Relaxed structures: Nb4AsP3

Biaxial strain was applied to Nb4AsP3 in the (010) plane. Positive strain is tensile. Indices refer to the conventional cell of the ordered crystal (C2). On the tetragonal axes of the simpler crystal in which As and P aren't told apart, (010) is of the type {001}. The atoms and the rest of the lattice relaxed, so that the only stress is the imposed one.

Nb4AsP3 (C2), relaxed in PBEsol (VASP):
{"group": "C2", "cell": {"a": 4.738, "b": 11.358, "c": 4.737, "beta": 90.45}, "sites": [["As", "2a", 0, 0.9162, 0], ["Nb", "2a", 0, 0.5018, 0], ["Nb", "2b", 0, 0.002, 0.5], ["Nb", "4c", 0.2445, 0.2476, 0.2553], ["P", "2b", 0, 0.4186, 0.5], ["P", "4c", 0.248, 0.6678, 0.248]]}

Nb4AsP3 (C2), +0.75% biaxial strain in the (010) plane, relaxed in PBEsol (VASP):
{"group": "C2", "cell": {"a": 4.773, "b": 11.281, "c": 4.773, "beta": 90.45}, "sites": [["As", "2a", 0, 0.9167, 0], ["Nb", "2a", 0, 0.5015, 0], ["Nb", "2b", 0, 0.0016, 0.5], ["Nb", "4c", 0.2444, 0.2473, 0.2554], ["P", "2b", 0, 0.4189, 0.5], ["P", "4c", 0.248, 0.6681, 0.248]]}

Nb4AsP3 (C2), +1.5% biaxial strain in the (010) plane, relaxed in PBEsol (VASP):
{"group": "C2", "cell": {"a": 4.809, "b": 11.207, "c": 4.808, "beta": 90.45}, "sites": [["As", "2a", 0, 0.9172, 0], ["Nb", "2a", 0, 0.5011, 0], ["Nb", "2b", 0, 0.0012, 0.5], ["Nb", "4c", 0.2443, 0.247, 0.2554], ["P", "2b", 0, 0.4191, 0.5], ["P", "4c", 0.2479, 0.6684, 0.248]]}

Nb4AsP3 (C2), +2.25% biaxial strain in the (010) plane, relaxed in PBEsol (VASP):
{"group": "C2", "cell": {"a": 4.844, "b": 11.137, "c": 4.844, "beta": 90.45}, "sites": [["As", "2a", 0, 0.9176, 0], ["Nb", "2a", 0, 0.5008, 0], ["Nb", "2b", 0, 0.0009, 0.5], ["Nb", "4c", 0.2442, 0.2468, 0.2554], ["P", "2b", 0, 0.4194, 0.5], ["P", "4c", 0.2479, 0.6686, 0.248]]}

Nb4AsP3 (C2), +2.25% biaxial strain in the (010) plane, relaxed in PBE (CP2K):
{"group": "C2", "cell": {"a": 4.889, "b": 11.304, "c": 4.889, "beta": 90.45}, "sites": [["As", "2a", 0, 0.9171, 0], ["Nb", "2a", 0, 0.5014, 0], ["Nb", "2b", 0, 0.0014, 0.5], ["Nb", "4c", 0.2437, 0.247, 0.2561], ["P", "2b", 0, 0.4191, 0.5], ["P", "4c", 0.248, 0.6683, 0.2479]]}

Nb4AsP3 (C2), +2.25% biaxial strain in the (010) plane, other dimensions held, relaxed in PBEsol (VASP):
{"group": "C2", "cell": {"a": 4.844, "b": 11.358, "c": 4.844, "beta": 90.45}, "sites": [["As", "2a", 0, 0.9169, 0], ["Nb", "2a", 0, 0.5015, 0], ["Nb", "2b", 0, 0.0015, 0.5], ["Nb", "4c", 0.2442, 0.2473, 0.2555], ["P", "2b", 0, 0.4189, 0.5], ["P", "4c", 0.2481, 0.6681, 0.2481]]}
